Crystal record: Ba2Y2O5 (P21/c)

Ba2Y2O5 was derived from Ba2Bi2O5 (P21/c) by replacing Bi by Y.

We optimised the atoms and lattice with plane-wave r2SCAN in VASP, keeping the symmetry. We then ran the hybrid HSE06 (VASP) on the result. For comparison we relaxed it with PBEsol (VASP).

Computing times, on virtual CPUs of a shared Intel Xeon server
Method | k-points | One run
r2SCAN (VASP) | 3×3×4 | 5.4 min on 8 CPUs
PBEsol (VASP) | 3×3×4 | 4.8 min on 6 CPUs
HSE06 (VASP) | 2×2×2 | 7.5 min on 16 CPUs
One run is the wall time to compute the 18-atom cell from scratch, at fixed geometry with those k-points, plus any analysis of its bands, orbitals and charges, which differs between methods.

An atom moved by 1.2 Å as the cell relaxed, so its bonds may not be those that it was built with. The cell's proportions changed by 60% as it relaxed. Optical values are for the mean permittivity over polarisations, from direct transitions, broadened by 0.1 eV or more, and lack excitons, local fields and phonons. They have a k-mesh of their own (4×4×6), which can leave them a few per cent off. For HSE06 they come from the transitions of r2SCAN, all moved by the difference between the direct gaps, which can jump by a few tenths of an eV where that gap changes its k-point or its bands. The onset of absorption is not the band gap. In tests on known crystals, it was typically 23% too low in PBEsol and 8% too low in r2SCAN, but 9% too high with the hybrid HSE06. A review of the runs doubts the onset of strong absorption (10 per μm), band gap, volume per atom and formation energy, as the cell's symmetry or starting geometry may have kept it from a lower structure.

The crystal is monoclinic (P21/c). Its primitive cell in POSCAR format:
Ba2Y2O5
1.0
9.148 0 1.7868
0 7.4811 0
0.1533 0 6.5195
O Ba Y
10 4 4
Direct
0 0 0
0 0.5 0.5
0.2648 0.6734 0.0107
0.7352 0.3266 0.9893
0.7352 0.1734 0.4893
0.2648 0.8266 0.5107
0.3705 0.084 0.8679
0.6295 0.916 0.1321
0.6295 0.584 0.6321
0.3705 0.416 0.3679
0.3818 0.0817 0.2647
0.6182 0.9183 0.7353
0.6182 0.5817 0.2353
0.3818 0.4183 0.7647
0.2005 0.6045 0.3414
0.7995 0.3955 0.6586
0.7995 0.1045 0.1586
0.2005 0.8955 0.8414

At 0 K, the machine-learned potential SevenNet-l3i5 finds it unstable, with imaginary vibration at the zone centre (down to 53i cm⁻¹).

Property | Method and value
Band gap (eV) | r2SCAN gives 3.30, HSE06 gives 4.23, PBEsol gives 2.93
Formation energy (eV/atom) | r2SCAN gives −3.211, PBEsol gives −3.022
Volume per atom (Å³) | r2SCAN gives 24.67, PBEsol gives 24.19
Onset of strong absorption (10 per μm), in eV | r2SCAN gives 5.01, HSE06 gives 5.85, PBEsol gives 4.65

In r2SCAN the gap is nearly direct; the valence edge is mainly O p.